Relaxed structures: Bi2CuO4

Films of Bi2CuO4 with (100) faces were cut to different thicknesses. Each has the bulk's composition, and bare surfaces. Indices refer to the conventional cell of the ordered crystal (I4/mmm). The in-plane lattice was held at the bulk's, and all atoms relaxed.

The (100) surface of Bi2CuO4 (I4/mmm), 3.9 Å film, relaxed in r2SCAN:
14
Lattice="3.9214 0 0 0 12.4762 0 0 0 14.9552" pbc="T T F"
O 0 3.097 6.548
Cu 1.961 6.238 6.451
O 0 9.379 6.548
O 0 6.238 6.564
O 0 0 6.666
Bi 1.961 1.82 6.742
Bi 1.961 10.656 6.742
Bi 0 4.418 8.213
Bi 0 8.058 8.213
O 1.961 6.238 8.289
O 1.961 0 8.391
O 1.961 3.141 8.408
O 1.961 9.335 8.408
Cu 0 0 8.504

The (100) surface of Bi2CuO4 (I4/mmm), 3.9 Å film, relaxed in PBEsol:
14
Lattice="3.913 0 0 0 12.358 0 0 0 14.9552" pbc="T T F"
Cu 1.956 6.179 6.443
O 0 3.058 6.532
O 0 6.179 6.545
O 0 9.3 6.532
O 0 0 6.672
Bi 1.956 1.791 6.753
Bi 1.956 10.567 6.753
Bi 0 4.388 8.202
Bi 0 7.97 8.202
O 1.956 6.179 8.283
O 1.956 0 8.41
O 1.956 3.121 8.423
O 1.956 9.237 8.423
Cu 0 0 8.512

The (100) surface of Bi2CuO4 (I4/mmm), 5.9 Å film, relaxed in r2SCAN:
21
Lattice="3.9214 0 0 0 12.4762 0 0 0 16.9103" pbc="T T F"
Bi 1.961 1.823 6.549
O 0 6.238 6.54
Bi 1.961 10.653 6.549
O 0 0 6.628
O 0 2.97 6.601
Cu 1.961 6.238 6.569
O 0 9.506 6.601
Cu 0 0 8.455
O 1.961 0 8.455
O 1.961 2.889 8.455
Bi 0 4.353 8.455
O 1.961 6.238 8.455
Bi 0 8.123 8.455
O 1.961 9.587 8.455
O 0 0 10.282
O 0 2.97 10.31
Cu 1.961 6.238 10.341
O 0 9.506 10.31
Bi 1.961 1.823 10.361
O 0 6.238 10.37
Bi 1.961 10.653 10.361

The (100) surface of Bi2CuO4 (I4/mmm), 5.9 Å film, relaxed in PBEsol:
21
Lattice="3.913 0 0 0 12.358 0 0 0 16.9103" pbc="T T F"
Cu 1.956 6.179 6.544
O 0 0 6.628
Bi 1.956 1.812 6.558
O 0 2.968 6.576
O 0 6.179 6.579
O 0 9.39 6.576
Bi 1.956 10.546 6.558
Cu 0 0 8.455
O 1.956 0 8.455
O 1.956 2.897 8.455
Bi 0 4.359 8.455
O 1.956 6.179 8.455
Bi 0 7.999 8.455
O 1.956 9.461 8.455
O 0 0 10.283
O 0 2.968 10.334
O 0 6.179 10.331
O 0 9.39 10.334
Bi 1.956 1.812 10.352
Cu 1.956 6.179 10.366
Bi 1.956 10.546 10.352

The (100) surface of Bi2CuO4 (I4/mmm), 7.8 Å film, relaxed in r2SCAN:
28
Lattice="3.9214 0 0 0 12.4762 0 0 0 18.8655" pbc="T T F"
Bi 1.961 1.77 6.541
O 0 2.984 6.483
O 0 9.492 6.483
Bi 1.961 10.706 6.541
O 0 0 6.595
O 0 6.238 6.564
Cu 1.961 6.238 6.62
O 1.961 0 8.194
Bi 0 4.314 8.188
Bi 0 8.162 8.188
O 1.961 3.001 8.336
O 1.961 9.475 8.336
Cu 0 0 8.439
O 1.961 6.238 8.588
O 0 0 10.278
Cu 1.961 6.238 10.427
O 0 3.237 10.529
O 0 9.239 10.529
Bi 1.961 1.924 10.677
O 0 6.238 10.672
Bi 1.961 10.552 10.677
Cu 0 0 12.246
O 1.961 0 12.302
Bi 0 4.468 12.324
O 1.961 6.238 12.271
Bi 0 8.008 12.324
O 1.961 3.254 12.383
O 1.961 9.223 12.383

The (100) surface of Bi2CuO4 (I4/mmm), 7.8 Å film, relaxed in PBEsol:
28
Lattice="3.913 0 0 0 12.358 0 0 0 18.8655" pbc="T T F"
O 0 2.966 6.492
O 0 9.392 6.492
O 0 0 6.57
Bi 1.956 1.755 6.557
O 0 6.179 6.564
Cu 1.956 6.179 6.619
Bi 1.956 10.603 6.557
O 1.956 0 8.201
Bi 0 4.296 8.216
Bi 0 8.062 8.216
Cu 0 0 8.42
O 1.956 2.983 8.366
O 1.956 9.375 8.366
O 1.956 6.179 8.604
O 0 0 10.262
Cu 1.956 6.179 10.446
O 0 3.196 10.499
O 0 9.162 10.499
Bi 1.956 1.883 10.649
Bi 1.956 10.475 10.649
O 0 6.179 10.665
Cu 0 0 12.246
O 1.956 0 12.302
Bi 0 4.424 12.309
O 1.956 6.179 12.296
Bi 0 7.934 12.309
O 1.956 3.213 12.374
O 1.956 9.145 12.374

The (100) surface of Bi2CuO4 (I4/mmm), 9.8 Å film, relaxed in r2SCAN:
35
Lattice="3.9214 0 0 0 12.4762 0 0 0 20.8207" pbc="T T F"
O 0 2.979 6.534
O 0 9.497 6.534
Bi 1.961 1.8 6.568
O 0 6.238 6.576
Cu 1.961 6.238 6.553
Bi 1.961 10.676 6.568
O 0 0 6.684
O 1.961 0 8.309
Bi 0 4.399 8.282
Bi 0 8.077 8.282
O 1.961 3.009 8.377
O 1.961 9.467 8.377
Cu 0 0 8.507
O 1.961 6.238 8.517
O 0 0 10.41
Bi 1.961 1.935 10.41
O 0 3.119 10.41
O 0 6.238 10.41
Cu 1.961 6.238 10.41
O 0 9.357 10.41
Bi 1.961 10.541 10.41
Cu 0 0 12.313
O 1.961 6.238 12.303
O 1.961 3.009 12.443
O 1.961 9.467 12.443
O 1.961 0 12.511
Bi 0 4.399 12.539
Bi 0 8.077 12.539
O 0 0 14.136
O 0 6.238 14.245
Bi 1.961 1.8 14.252
O 0 2.979 14.287
Cu 1.961 6.238 14.268
O 0 9.497 14.287
Bi 1.961 10.676 14.252

The (100) surface of Bi2CuO4 (I4/mmm), 9.8 Å film, relaxed in PBEsol:
35
Lattice="3.913 0 0 0 12.358 0 0 0 20.8207" pbc="T T F"
O 0 2.959 6.53
O 0 9.399 6.53
Bi 1.956 1.782 6.577
O 0 6.179 6.557
Cu 1.956 6.179 6.563
Bi 1.956 10.576 6.577
O 0 0 6.69
O 1.956 0 8.32
Bi 0 4.373 8.3
Bi 0 7.985 8.3
O 1.956 2.997 8.389
O 1.956 9.361 8.389
Cu 0 0 8.513
O 1.956 6.179 8.519
O 0 0 10.41
Bi 1.956 1.906 10.41
O 0 3.108 10.41
O 0 6.179 10.41
Cu 1.956 6.179 10.41
O 0 9.25 10.41
Bi 1.956 10.452 10.41
Cu 0 0 12.307
O 1.956 6.179 12.301
O 1.956 2.997 12.431
O 1.956 9.361 12.431
O 1.956 0 12.501
Bi 0 4.373 12.521
Bi 0 7.985 12.521
O 0 0 14.131
Bi 1.956 1.782 14.244
Bi 1.956 10.576 14.244
O 0 2.959 14.29
O 0 6.179 14.264
Cu 1.956 6.179 14.258
O 0 9.399 14.29
